Relaxed structures: Al2BAs3

Films of Al2BAs3 with (100) faces were cut to different thicknesses. Each has the bulk's composition, and bare surfaces. Indices refer to the conventional cell of the ordered crystal (I-4m2). On the cubic axes of the simpler crystal in which B and Al aren't told apart, (100) is of the type {110}. The in-plane lattice was held at the bulk's, and all atoms relaxed.

The (100) surface of Al2BAs3 (I-4m2), 3.8 Å film, relaxed in PBEsol (GPAW):
12
Lattice="3.7665 0 0 0 16.6228 0 0 0 14.8832" pbc="T T F"
As 0 3.907 5.696
As 0 10.113 5.947
Al 1.883 5.164 6.449
B 0 8.272 6.761
Al 1.883 10.856 7.22
As 1.883 7.4 7.292
As 0 15.712 7.591
Al 0 2.545 7.663
B 1.883 16.584 8.122
Al 0 13.475 8.434
As 1.883 1.802 8.937
As 1.883 12.219 9.188

The (100) surface of Al2BAs3 (I-4m2), 5.6 Å film, relaxed in PBEsol (GPAW):
18
Lattice="3.7665 0 0 0 16.6228 0 0 0 16.7664" pbc="T T F"
As 0 4.056 6.13
As 0 15.633 6.283
As 0 9.338 6.417
Al 1.883 5.377 6.802
Al 1.883 10.762 6.874
B 1.883 16.465 6.998
As 1.883 1.346 8.383
Al 0 3.009 8.383
As 1.883 7.278 8.383
B 0 8.478 8.383
As 1.883 12.702 8.383
Al 0 14.309 8.383
B 1.883 16.465 9.768
Al 1.883 10.762 9.892
Al 1.883 5.377 9.964
As 0 9.338 10.35
As 0 15.633 10.484
As 0 4.056 10.637

The (100) surface of Al2BAs3 (I-4m2), 5.6 Å film, relaxed in r2SCAN (VASP):
18
Lattice="3.7759 0 0 0 16.587 0 0 0 16.7664" pbc="T T F"
As 0 4.067 6.149
As 0 15.582 6.297
As 0 9.347 6.417
Al 1.888 5.376 6.779
Al 1.888 10.747 6.85
B 1.888 16.436 6.983
As 1.888 1.341 8.383
Al 0 2.983 8.383
As 1.888 7.242 8.383
B 0 8.456 8.383
As 1.888 12.651 8.383
Al 0 14.235 8.383
B 1.888 16.436 9.783
Al 1.888 10.747 9.916
Al 1.888 5.376 9.987
As 0 9.347 10.35
As 0 15.582 10.469
As 0 4.067 10.617

The (100) surface of Al2BAs3 (I-4m2), 7.5 Å film, relaxed in PBEsol (GPAW):
24
Lattice="3.7665 0 0 0 16.6228 0 0 0 18.6496" pbc="T T F"
As 0 3.909 6.258
As 0 9.246 6.35
As 0 15.887 6.33
Al 1.883 10.606 6.903
Al 1.883 5.197 6.981
B 1.883 0.004 7.136
As 1.883 12.674 8.148
Al 0 14.204 8.142
B 0 8.331 8.261
As 1.883 7.185 8.379
Al 0 2.873 8.482
As 1.883 1.309 8.7
As 0 9.62 9.949
Al 1.883 11.185 10.168
As 0 15.496 10.271
B 1.883 0.02 10.388
As 0 4.362 10.501
Al 1.883 5.893 10.508
B 0 8.315 11.514
Al 0 2.295 11.746
Al 0 13.509 11.669
As 1.883 0.934 12.3
As 1.883 7.576 12.319
As 1.883 12.221 12.392

The (100) surface of Al2BAs3 (I-4m2), 7.5 Å film, relaxed in r2SCAN (VASP):
24
Lattice="3.7759 0 0 0 16.587 0 0 0 18.6496" pbc="T T F"
As 0 3.967 6.251
As 0 15.795 6.321
As 0 9.243 6.374
Al 1.888 5.244 6.929
Al 1.888 10.6 6.859
B 1.888 16.566 7.102
Al 0 14.128 8.137
As 1.888 12.612 8.17
B 0 8.327 8.296
Al 0 2.859 8.435
As 1.888 7.161 8.403
As 1.888 1.314 8.641
As 0 9.607 10.008
Al 1.888 11.152 10.215
As 0 15.455 10.247
B 1.888 0.034 10.354
As 0 4.319 10.479
Al 1.888 5.835 10.512
B 0 8.272 11.547
Al 0 13.537 11.721
Al 0 2.306 11.79
As 1.888 0.95 12.276
As 1.888 7.501 12.329
As 1.888 12.26 12.399

The (100) surface of Al2BAs3 (I-4m2), 9.4 Å film, relaxed in PBEsol (GPAW):
30
Lattice="3.7665 0 0 0 16.6228 0 0 0 20.5328" pbc="T T F"
As 0 4.052 6.103
As 0 15.655 6.238
As 0 9.278 6.536
Al 1.883 5.296 6.895
Al 1.883 10.656 7.005
B 1.883 16.407 7.032
Al 0 2.786 8.21
Al 0 14.211 8.232
As 1.883 12.665 8.3
As 1.883 7.224 8.384
As 1.883 1.229 8.47
B 0 8.375 8.458
B 1.883 0.134 10.266
As 0 4.12 10.266
Al 1.883 5.652 10.266
As 0 9.505 10.266
Al 1.883 11.14 10.266
As 0 15.594 10.266
As 1.883 1.229 12.063
As 1.883 7.224 12.148
B 0 8.375 12.075
As 1.883 12.665 12.233
Al 0 2.786 12.323
Al 0 14.211 12.3
Al 1.883 10.656 13.528
B 1.883 16.407 13.501
Al 1.883 5.296 13.638
As 0 9.278 13.997
As 0 15.655 14.295
As 0 4.052 14.429

The (100) surface of Al2BAs3 (I-4m2), 9.4 Å film, relaxed in r2SCAN (VASP):
30
Lattice="3.7759 0 0 0 16.587 0 0 0 20.5328" pbc="T T F"
As 0 4.046 6.13
As 0 15.605 6.293
As 0 9.289 6.511
Al 1.888 5.304 6.839
Al 1.888 10.644 6.936
B 1.888 16.413 7.046
Al 0 2.786 8.241
As 1.888 12.601 8.299
Al 0 14.111 8.254
As 1.888 7.193 8.37
B 0 8.354 8.437
As 1.888 1.268 8.488
B 1.888 0.105 10.266
As 0 4.157 10.266
Al 1.888 5.652 10.266
As 0 9.496 10.266
Al 1.888 11.085 10.266
As 0 15.52 10.266
As 1.888 1.268 12.044
B 0 8.354 12.096
As 1.888 7.193 12.162
As 1.888 12.601 12.234
Al 0 2.786 12.291
Al 0 14.111 12.279
B 1.888 16.413 13.487
Al 1.888 10.644 13.597
Al 1.888 5.304 13.694
As 0 9.289 14.022
As 0 15.605 14.24
As 0 4.046 14.403
